HfWTi2C4 (R3m)

This crystal was derived from TaWTi2C4 (R3m; itself made from TaC by substitution) by replacing Ta by Hf.

Method
Structure relaxed by r2SCAN in our DFT code. Also run on that structure: RPA@r2SCAN (VASP). Relaxed separately: the hybrid HSE06 (our DFT code) and PBEsol (our DFT code).

Computing times, on virtual CPUs of a shared AMD EPYC server
Method | k-points | One run
r2SCAN (our DFT code) | 14×14×14 | 3.2 min on 1 CPU
PBEsol (our DFT code) | 14×14×14 | 2.1 min on 1 CPU
r2SCAN+SOC (our DFT code) | 14×14×14 | 2.3 min on 4 CPUs
HSE03 (our DFT code) | 11×11×11 | 63 s on 12 CPUs
HSE06 (our DFT code) | 11×11×11 | 65 s on 12 CPUs
RPA@r2SCAN (VASP) | n/a | not given
One run is the wall time to compute the 8-atom cell from scratch, at fixed geometry with those k-points, plus any analysis of its bands, orbitals and charges, which differs between methods. The RPA's time for a cell covers about twenty starts of its program, on the primitive cell and several k-meshes, which count as one run.

The formation energy's elemental references include diamond-cubic C. The RPA's numerical error is about 5 meV per atom in a crystal with a clear gap and 15 in one without, or at times three times that, so it doesn't resolve smaller differences. HSE06 tends to make a metal's bands too wide and its moments too large, so a GGA is often nearer to measurement. The density of states is a broadened average over interpolated bands, and can be 20% or more from the value at the Fermi level itself.

Properties
Property | Method and value
Formation energy (eV/atom) | r2SCAN gives −0.799, HSE06 gives −0.755, PBEsol gives −0.717, RPA@r2SCAN gives −0.716
Volume per atom (Å³) | r2SCAN gives 10.74, HSE06 gives 10.60, PBEsol gives 10.52
Bulk modulus (GPa) | PBEsol gives 290
Density of states at E_F (states/eV per atom) | r2SCAN gives 0.23, HSE06 gives 0.16, PBEsol gives 0.26
Shear modulus (GPa) | PBEsol gives 209
Debye temperature from elasticity (K) | PBEsol gives 687

It has no band gap in r2SCAN, and the states at the Fermi level are mainly C p, Ti d and W d. It has none in HSE03 or HSE06 either.

Stability
At 0 K, r2SCAN finds no imaginary vibration at the zone centre, though the machine-learned potential PET-OMAD-S finds it unstable, with imaginary vibration in a supercell of 32 atoms (down to 70i cm⁻¹).

Structure
The crystal is trigonal, R3m (No. 160, hexagonal axes), with a = 3.120 Å, c = 30.575 Å. Its sites are C 3a (0, 0, 0.6240), 3a (0, 0, 0.8760), 3a (0, 0, 0.1280), 3a (0, 0, 0.3714); Ti 3a (0, 0, 0.2498), 3a (0, 0, 0.5026); Hf 3a (0, 0, 0.7508); W 3a (0, 0, 0.9974).